Relaxed structures: Sc9ZrIn2

In Sc9ZrIn2, one Sc atom in 18 (site 1 of 4) was replaced by Y or Hf. All runs used one cell of 24 atoms, in which the atoms and the lattice relaxed.

Sc9ZrIn2 (P4/mmm), relaxed in PBEsol (VASP):
{"group": "P4/mmm", "cell": {"a": 4.462, "c": 13.593}, "sites": [["In", "2h", 0.5, 0.5, 0.3354], ["Sc", "1a", 0, 0, 0], ["Sc", "2e", 0, 0.5, 0.5], ["Sc", "2g", 0, 0, 0.3369], ["Sc", "4i", 0, 0.5, 0.166], ["Zr", "1c", 0.5, 0.5, 0]]}

Sc9ZrIn2 (P4/mmm), relaxed in PBEsol+SOC (our DFT code):
{"group": "P4/mmm", "cell": {"a": 4.461, "c": 13.584}, "sites": [["In", "2h", 0.5, 0.5, 0.3354], ["Sc", "1a", 0, 0, 0], ["Sc", "2e", 0, 0.5, 0.5], ["Sc", "2g", 0, 0, 0.3369], ["Sc", "4i", 0, 0.5, 0.1661], ["Zr", "1c", 0.5, 0.5, 0]]}

Sc9ZrIn2 (P4/mmm), relaxed in r2SCAN+SOC (our DFT code):
{"group": "P4/mmm", "cell": {"a": 4.519, "c": 13.847}, "sites": [["In", "2h", 0.5, 0.5, 0.3361], ["Sc", "1a", 0, 0, 0], ["Sc", "2e", 0, 0.5, 0.5], ["Sc", "2g", 0, 0, 0.3382], ["Sc", "4i", 0, 0.5, 0.1666], ["Zr", "1c", 0.5, 0.5, 0]]}

Sc9ZrIn2 (P4/mmm), relaxed in HSE06 (our DFT code):
{"group": "P4/mmm", "cell": {"a": 4.526, "c": 13.946}, "sites": [["In", "2h", 0.5, 0.5, 0.3368], ["Sc", "1a", 0, 0, 0], ["Sc", "2e", 0, 0.5, 0.5], ["Sc", "2g", 0, 0, 0.3383], ["Sc", "4i", 0, 0.5, 0.1653], ["Zr", "1c", 0.5, 0.5, 0]]}

Sc9ZrIn2 (P4/mmm), relaxed in HISS (our DFT code):
{"group": "P4/mmm", "cell": {"a": 4.521, "c": 14.061}, "sites": [["In", "2h", 0.5, 0.5, 0.338], ["Sc", "1a", 0, 0, 0], ["Sc", "2e", 0, 0.5, 0.5], ["Sc", "2g", 0, 0, 0.3391], ["Sc", "4i", 0, 0.5, 0.1666], ["Zr", "1c", 0.5, 0.5, 0]]}

Y substituting for Sc (site 1 of 4) in Sc9ZrIn2 (P4/mmm), 1 in 18, relaxed in r2SCAN (our DFT code):
{"group": "I4/mmm", "cell": {"a": 6.416, "c": 27.843}, "sites": [["In", "8g", 0, 0.5, 0.1687], ["Sc", "2b", 0, 0, 0.5], ["Sc", "4e", 0, 0, 0.1693], ["Sc", "4e", 0, 0, 0.3299], ["Sc", "8f", 0.25, 0.25, 0.25], ["Sc", "16m", 0.2481, 0.2481, 0.4151], ["Y", "2a", 0, 0, 0], ["Zr", "4c", 0, 0.5, 0]]}

Y substituting for Sc (site 1 of 4) in Sc9ZrIn2 (P4/mmm), 1 in 18, relaxed in PBEsol (VASP):
{"group": "I4/mmm", "cell": {"a": 6.336, "c": 27.293}, "sites": [["In", "8g", 0, 0.5, 0.1683], ["Sc", "2b", 0, 0, 0.5], ["Sc", "4e", 0, 0, 0.1686], ["Sc", "4e", 0, 0, 0.3307], ["Sc", "8f", 0.25, 0.25, 0.25], ["Sc", "16m", 0.2483, 0.2483, 0.4156], ["Y", "2a", 0, 0, 0], ["Zr", "4c", 0, 0.5, 0]]}

Y substituting for Sc (site 1 of 4) in Sc9ZrIn2 (P4/mmm), 1 in 18, relaxed in PBEsol+SOC (our DFT code):
{"group": "I4/mmm", "cell": {"a": 6.334, "c": 27.289}, "sites": [["In", "8g", 0, 0.5, 0.1683], ["Sc", "2b", 0, 0, 0.5], ["Sc", "4e", 0, 0, 0.1687], ["Sc", "4e", 0, 0, 0.3307], ["Sc", "8f", 0.25, 0.25, 0.25], ["Sc", "16m", 0.2482, 0.2482, 0.4155], ["Y", "2a", 0, 0, 0], ["Zr", "4c", 0, 0.5, 0]]}

Y substituting for Sc (site 1 of 4) in Sc9ZrIn2 (P4/mmm), 1 in 18, relaxed in r2SCAN+SOC (our DFT code):
{"group": "I4/mmm", "cell": {"a": 6.415, "c": 27.842}, "sites": [["In", "8g", 0, 0.5, 0.1687], ["Sc", "2b", 0, 0, 0.5], ["Sc", "4e", 0, 0, 0.1694], ["Sc", "4e", 0, 0, 0.3299], ["Sc", "8f", 0.25, 0.25, 0.25], ["Sc", "16m", 0.2481, 0.2481, 0.4151], ["Y", "2a", 0, 0, 0], ["Zr", "4c", 0, 0.5, 0]]}

Y substituting for Sc (site 1 of 4) in Sc9ZrIn2 (P4/mmm), 1 in 18, relaxed in HSE06 (our DFT code):
{"group": "I4/mmm", "cell": {"a": 6.428, "c": 28.008}, "sites": [["In", "8g", 0, 0.5, 0.1689], ["Sc", "2b", 0, 0, 0.5], ["Sc", "4e", 0, 0, 0.1693], ["Sc", "4e", 0, 0, 0.3299], ["Sc", "8f", 0.25, 0.25, 0.25], ["Sc", "16m", 0.2482, 0.2482, 0.4159], ["Y", "2a", 0, 0, 0], ["Zr", "4c", 0, 0.5, 0]]}

Y substituting for Sc (site 1 of 4) in Sc9ZrIn2 (P4/mmm), 1 in 18, relaxed in HISS (our DFT code):
{"group": "I4/mmm", "cell": {"a": 6.376, "c": 28.629}, "sites": [["In", "8g", 0, 0.5, 0.1699], ["Sc", "2b", 0, 0, 0.5], ["Sc", "4e", 0, 0, 0.17], ["Sc", "4e", 0, 0, 0.3295], ["Sc", "8f", 0.25, 0.25, 0.25], ["Sc", "16m", 0.2486, 0.2486, 0.4145], ["Y", "2a", 0, 0, 0], ["Zr", "4c", 0, 0.5, 0]]}

Hf substituting for Sc (site 1 of 4) in Sc9ZrIn2 (P4/mmm), 1 in 18, relaxed in r2SCAN (our DFT code):
{"group": "I4/mmm", "cell": {"a": 6.386, "c": 27.626}, "sites": [["Hf", "2a", 0, 0, 0], ["In", "8g", 0, 0.5, 0.1678], ["Sc", "2b", 0, 0, 0.5], ["Sc", "4e", 0, 0, 0.1692], ["Sc", "4e", 0, 0, 0.3308], ["Sc", "8f", 0.25, 0.25, 0.25], ["Sc", "16m", 0.2485, 0.2485, 0.0828], ["Zr", "4c", 0, 0.5, 0]]}

Hf substituting for Sc (site 1 of 4) in Sc9ZrIn2 (P4/mmm), 1 in 18, relaxed in PBEsol (VASP):
{"group": "I4/mmm", "cell": {"a": 6.301, "c": 27.157}, "sites": [["Hf", "2a", 0, 0, 0], ["In", "8g", 0, 0.5, 0.1675], ["Sc", "2b", 0, 0, 0.5], ["Sc", "4e", 0, 0, 0.1684], ["Sc", "4e", 0, 0, 0.3315], ["Sc", "8f", 0.25, 0.25, 0.25], ["Sc", "16m", 0.2484, 0.2484, 0.0825], ["Zr", "4c", 0, 0.5, 0]]}

Hf substituting for Sc (site 1 of 4) in Sc9ZrIn2 (P4/mmm), 1 in 18, relaxed in PBEsol+SOC (our DFT code):
{"group": "I4/mmm", "cell": {"a": 6.299, "c": 27.142}, "sites": [["Hf", "2a", 0, 0, 0], ["In", "8g", 0, 0.5, 0.1676], ["Sc", "2b", 0, 0, 0.5], ["Sc", "4e", 0, 0, 0.1685], ["Sc", "4e", 0, 0, 0.3315], ["Sc", "8f", 0.25, 0.25, 0.25], ["Sc", "16m", 0.2484, 0.2484, 0.0825], ["Zr", "4c", 0, 0.5, 0]]}

Hf substituting for Sc (site 1 of 4) in Sc9ZrIn2 (P4/mmm), 1 in 18, relaxed in r2SCAN+SOC (our DFT code):
{"group": "I4/mmm", "cell": {"a": 6.383, "c": 27.627}, "sites": [["Hf", "2a", 0, 0, 0], ["In", "8g", 0, 0.5, 0.1678], ["Sc", "2b", 0, 0, 0.5], ["Sc", "4e", 0, 0, 0.1692], ["Sc", "4e", 0, 0, 0.3308], ["Sc", "8f", 0.25, 0.25, 0.25], ["Sc", "16m", 0.2484, 0.2484, 0.0828], ["Zr", "4c", 0, 0.5, 0]]}

Hf substituting for Sc (site 1 of 4) in Sc9ZrIn2 (P4/mmm), 1 in 18, relaxed in HSE06 (our DFT code):
{"group": "I4/mmm", "cell": {"a": 6.402, "c": 27.768}, "sites": [["Hf", "2a", 0, 0, 0], ["In", "8g", 0, 0.5, 0.168], ["Sc", "2b", 0, 0, 0.5], ["Sc", "4e", 0, 0, 0.1694], ["Sc", "4e", 0, 0, 0.3306], ["Sc", "8f", 0.25, 0.25, 0.25], ["Sc", "16m", 0.2487, 0.2487, 0.0824], ["Zr", "4c", 0, 0.5, 0]]}

Hf substituting for Sc (site 1 of 4) in Sc9ZrIn2 (P4/mmm), 1 in 18, relaxed in HISS (our DFT code):
{"group": "I4/mmm", "cell": {"a": 6.403, "c": 27.902}, "sites": [["Hf", "2a", 0, 0, 0], ["In", "8g", 0, 0.5, 0.1685], ["Sc", "2b", 0, 0, 0.5], ["Sc", "4e", 0, 0, 0.1698], ["Sc", "4e", 0, 0, 0.3302], ["Sc", "8f", 0.25, 0.25, 0.25], ["Sc", "16m", 0.2488, 0.2488, 0.0828], ["Zr", "4c", 0, 0.5, 0]]}
